Relaxed structures: TiCoSb

A uniaxial stress strained TiCoSb along [110]. Positive strain is tensile. Indices refer to the conventional cell of the ordered crystal (F-43m). The atoms and the rest of the lattice relaxed, so that the only stress is the imposed one.

TiCoSb (F-43m), relaxed in LAK (VASP):
{"group": "F-43m", "cell": {"a": 5.925}, "sites": [["Co", "4c", 0.25, 0.25, 0.25], ["Sb", "4b", 0, 0, 0.5], ["Ti", "4a", 0, 0, 0]]}

TiCoSb (F-43m), relaxed in LDA (SIESTA):
{"group": "F-43m", "cell": {"a": 5.783}, "sites": [["Co", "4c", 0.25, 0.25, 0.25], ["Sb", "4b", 0, 0, 0.5], ["Ti", "4a", 0, 0, 0]]}

TiCoSb (F-43m), -2.4% uniaxial strain along [110], relaxed in r2SCAN (our DFT code):
{"group": "Imm2", "cell": {"a": 4.039, "b": 4.176, "c": 5.883}, "sites": [["Co", "2b", 0, 0.5, 0.7476], ["Sb", "2a", 0, 0, 0.5025], ["Ti", "2a", 0, 0, 0.9999]]}

TiCoSb (F-43m), -2.4% uniaxial strain along [110], relaxed in PBEsol (our DFT code):
{"group": "Imm2", "cell": {"a": 4.015, "b": 4.152, "c": 5.85}, "sites": [["Co", "2b", 0, 0.5, 0.2524], ["Sb", "2a", 0, 0, 0.4973], ["Ti", "2a", 0, 0, 0.0003]]}

TiCoSb (F-43m), -2.4% uniaxial strain along [110], relaxed in optB88-vdW (VASP):
{"group": "Imm2", "cell": {"a": 4.063, "b": 4.202, "c": 5.919}, "sites": [["Co", "2b", 0, 0.5, 0.7475], ["Sb", "2a", 0, 0, 0.5027], ["Ti", "2a", 0, 0, 0.9998]]}

TiCoSb (F-43m), -2.4% uniaxial strain along [110], relaxed in LAK (VASP):
{"group": "Imm2", "cell": {"a": 4.089, "b": 4.224, "c": 5.953}, "sites": [["Co", "2b", 0, 0.5, 0.748], ["Sb", "2a", 0, 0, 0.5024], ["Ti", "2a", 0, 0, 0.9996]]}

TiCoSb (F-43m), -2.4% uniaxial strain along [110], relaxed in LDA (SIESTA):
{"group": "Imm2", "cell": {"a": 3.991, "b": 4.131, "c": 5.813}, "sites": [["Co", "2b", 0, 0.5, 0.7473], ["Sb", "2a", 0, 0, 0.5028], ["Ti", "2a", 0, 0, 0.9999]]}

TiCoSb (F-43m), -1.2% uniaxial strain along [110], relaxed in r2SCAN (our DFT code):
{"group": "Imm2", "cell": {"a": 4.089, "b": 4.157, "c": 5.867}, "sites": [["Co", "2b", 0, 0.5, 0.7488], ["Sb", "2a", 0, 0, 0.5012], ["Ti", "2a", 0, 0, 0]]}

TiCoSb (F-43m), -1.2% uniaxial strain along [110], relaxed in PBEsol (our DFT code):
{"group": "Imm2", "cell": {"a": 4.064, "b": 4.132, "c": 5.833}, "sites": [["Co", "2b", 0, 0.5, 0.2512], ["Sb", "2a", 0, 0, 0.4987], ["Ti", "2a", 0, 0, 0.0001]]}

TiCoSb (F-43m), -1.2% uniaxial strain along [110], relaxed in optB88-vdW (VASP):
{"group": "Imm2", "cell": {"a": 4.113, "b": 4.182, "c": 5.902}, "sites": [["Co", "2b", 0, 0.5, 0.7487], ["Sb", "2a", 0, 0, 0.5013], ["Ti", "2a", 0, 0, 0]]}

TiCoSb (F-43m), -1.2% uniaxial strain along [110], relaxed in LAK (VASP):
{"group": "Imm2", "cell": {"a": 4.139, "b": 4.207, "c": 5.938}, "sites": [["Co", "2b", 0, 0.5, 0.251], ["Sb", "2a", 0, 0, 0.4988], ["Ti", "2a", 0, 0, 0.0002]]}

TiCoSb (F-43m), -1.2% uniaxial strain along [110], relaxed in LDA (SIESTA):
{"group": "Imm2", "cell": {"a": 4.04, "b": 4.108, "c": 5.798}, "sites": [["Co", "2b", 0, 0.5, 0.7487], ["Sb", "2a", 0, 0, 0.5013], ["Ti", "2a", 0, 0, 0.9999]]}

TiCoSb (F-43m), +1.2% uniaxial strain along [110], relaxed in r2SCAN (our DFT code):
{"group": "Imm2", "cell": {"a": 4.121, "b": 4.188, "c": 5.84}, "sites": [["Co", "2b", 0, 0.5, 0.7488], ["Sb", "2a", 0, 0, 0.5011], ["Ti", "2a", 0, 0, 0.0001]]}

TiCoSb (F-43m), +1.2% uniaxial strain along [110], relaxed in PBEsol (our DFT code):
{"group": "Imm2", "cell": {"a": 4.096, "b": 4.163, "c": 5.804}, "sites": [["Co", "2b", 0, 0.5, 0.7488], ["Sb", "2a", 0, 0, 0.5012], ["Ti", "2a", 0, 0, 0]]}

TiCoSb (F-43m), +1.2% uniaxial strain along [110], relaxed in optB88-vdW (VASP):
{"group": "Imm2", "cell": {"a": 4.144, "b": 4.213, "c": 5.873}, "sites": [["Co", "2b", 0, 0.5, 0.7487], ["Sb", "2a", 0, 0, 0.5012], ["Ti", "2a", 0, 0, 0.0001]]}

TiCoSb (F-43m), +1.2% uniaxial strain along [110], relaxed in LAK (VASP):
{"group": "Imm2", "cell": {"a": 4.172, "b": 4.24, "c": 5.912}, "sites": [["Co", "2b", 0, 0.5, 0.749], ["Sb", "2a", 0, 0, 0.5011], ["Ti", "2a", 0, 0, 0]]}

TiCoSb (F-43m), +1.2% uniaxial strain along [110], relaxed in LDA (SIESTA):
{"group": "Imm2", "cell": {"a": 4.07, "b": 4.138, "c": 5.769}, "sites": [["Co", "2b", 0, 0.5, 0.7486], ["Sb", "2a", 0, 0, 0.5013], ["Ti", "2a", 0, 0, 0.0001]]}

TiCoSb (F-43m), +2.4% uniaxial strain along [110], relaxed in r2SCAN (our DFT code):
{"group": "Imm2", "cell": {"a": 4.104, "b": 4.238, "c": 5.828}, "sites": [["Co", "2b", 0, 0.5, 0.7475], ["Sb", "2a", 0, 0, 0.5022], ["Ti", "2a", 0, 0, 0.0003]]}

TiCoSb (F-43m), +2.4% uniaxial strain along [110], relaxed in PBEsol (our DFT code):
{"group": "Imm2", "cell": {"a": 4.079, "b": 4.213, "c": 5.792}, "sites": [["Co", "2b", 0, 0.5, 0.7475], ["Sb", "2a", 0, 0, 0.5024], ["Ti", "2a", 0, 0, 0.0001]]}

TiCoSb (F-43m), +2.4% uniaxial strain along [110], relaxed in optB88-vdW (VASP):
{"group": "Imm2", "cell": {"a": 4.127, "b": 4.263, "c": 5.861}, "sites": [["Co", "2b", 0, 0.5, 0.7474], ["Sb", "2a", 0, 0, 0.5024], ["Ti", "2a", 0, 0, 0.0002]]}

TiCoSb (F-43m), +2.4% uniaxial strain along [110], relaxed in LAK (VASP):
{"group": "Imm2", "cell": {"a": 4.157, "b": 4.29, "c": 5.902}, "sites": [["Co", "2b", 0, 0.5, 0.2521], ["Sb", "2a", 0, 0, 0.498], ["Ti", "2a", 0, 0, 0]]}

TiCoSb (F-43m), +2.4% uniaxial strain along [110], relaxed in LDA (SIESTA):
{"group": "Imm2", "cell": {"a": 4.05, "b": 4.187, "c": 5.76}, "sites": [["Co", "2b", 0, 0.5, 0.2529], ["Sb", "2a", 0, 0, 0.4974], ["Ti", "2a", 0, 0, 0.9997]]}

TiCoSb (F-43m), +2.4% uniaxial strain along [110], other dimensions held, relaxed in r2SCAN (our DFT code):
{"group": "Imm2", "cell": {"a": 4.139, "b": 4.238, "c": 5.853}, "sites": [["Co", "2b", 0, 0.5, 0.7481], ["Sb", "2a", 0, 0, 0.5016], ["Ti", "2a", 0, 0, 0.0003]]}

TiCoSb (F-43m), +2.4% uniaxial strain along [110], other dimensions held, relaxed in PBEsol (our DFT code):
{"group": "Imm2", "cell": {"a": 4.114, "b": 4.213, "c": 5.818}, "sites": [["Co", "2b", 0, 0.5, 0.7481], ["Sb", "2a", 0, 0, 0.5017], ["Ti", "2a", 0, 0, 0.0002]]}

TiCoSb (F-43m), +2.4% uniaxial strain along [110], other dimensions held, relaxed in optB88-vdW (VASP):
{"group": "Imm2", "cell": {"a": 4.163, "b": 4.263, "c": 5.887}, "sites": [["Co", "2b", 0, 0.5, 0.7481], ["Sb", "2a", 0, 0, 0.5017], ["Ti", "2a", 0, 0, 0.0002]]}

TiCoSb (F-43m), +2.4% uniaxial strain along [110], other dimensions held, relaxed in LAK (VASP):
{"group": "Imm2", "cell": {"a": 4.189, "b": 4.29, "c": 5.925}, "sites": [["Co", "2b", 0, 0.5, 0.7484], ["Sb", "2a", 0, 0, 0.5015], ["Ti", "2a", 0, 0, 0.0001]]}

TiCoSb (F-43m), +2.4% uniaxial strain along [110], other dimensions held, relaxed in LDA (SIESTA):
{"group": "Imm2", "cell": {"a": 4.089, "b": 4.187, "c": 5.783}, "sites": [["Co", "2b", 0, 0.5, 0.2522], ["Sb", "2a", 0, 0, 0.4981], ["Ti", "2a", 0, 0, 0.9997]]}
